Crystal record: RuCoO3 (R-3)

This crystal was built from TiAlO3 (R-3) by replacing Ti by Ru, then replacing Al by Co.

Method
The geometry is from PBEsol (VASP, 520 eV cutoff) under symmetry constraints. Values from the machine-learned potential SevenNet-0 follow a separate relaxation.

Computing times, on virtual CPUs of a shared Intel Xeon server
Method | k-points | One run
PBEsol (VASP) | 8×8×8 | not given
r2SCAN (VASP) | 8×8×8 | not given
HSE06 (VASP) | 5×5×5 | not given
SevenNet-0 | n/a | under 1 s on 1 CPU
PBEsol+DMFT (w2dynamics) | 8×8×8 | 14 min on 8 CPUs
One run is the wall time to compute the 10-atom cell from scratch, at fixed geometry with those k-points, plus any analysis of its bands, orbitals and charges, which differs between methods. DMFT's k-points and times are for primitive cells, which can have fewer atoms, and one run covers its bands and all the iterations of its loop.

PBEsol often misses the gap of magnetic compounds like this one. The density of states is a broadened average over interpolated bands, and can be 20% or more from the value at the Fermi level itself. Bulk RuCoO3 was computed with parallel spins. At its relaxed geometry under PBEsol, one antiparallel start ends about 15 meV per magnetic atom higher, and no other order was tried. A review of the runs doubts the spin moment per atom from PBEsol (VASP), as the smearing may have much effect on the result. A review of the runs doubts the density of states from PBEsol (VASP), as the average over energy may be far from the value at the Fermi level itself, and can even change the other way.

Properties
Property | PBEsol | SevenNet-0
Formation energy (eV/atom) | −1.003 | n/a
Spin moment per atom (μB) | 0.19 | n/a
Volume per atom (Å³) | 9.34 | 10.70
Density of states at E_F (states/eV per atom) | 0.62 | n/a

It has no band gap in PBEsol, and the states at the Fermi level are mainly Ru d and Co d. Dynamical mean-field theory (PBEsol+DMFT in w2dynamics; U = 8.1 eV and J = 0.88 eV on Co d; U = 4.8 eV and J = 0.62 eV on Ru d; a static U of 8 eV on O p) describes the paramagnet at 600 K. Such results depend on U and J, and some true Mott insulators stay metals. The paramagnet is a metal whose quasiparticles are damped, so its mass enhancement is rough. It has a mass enhancement of 1.7 and no large unscreened d moment.

Stability
At 0 K, SevenNet-0 finds almost no stiffness against one strain.

Structure
data_RuCoO3
_symmetry_space_group_name_H-M 'R-3'
_symmetry_Int_Tables_number 148
_cell_length_a 4.821
_cell_length_b 4.821
_cell_length_c 13.926
_cell_angle_alpha 90
_cell_angle_beta 90
_cell_angle_gamma 120
loop_
_atom_site_label
_atom_site_fract_x
_atom_site_fract_y
_atom_site_fract_z
O1 0.3534 0.0286 0.0887
Co1 0 0 0.1546
Ru1 0 0 0.3474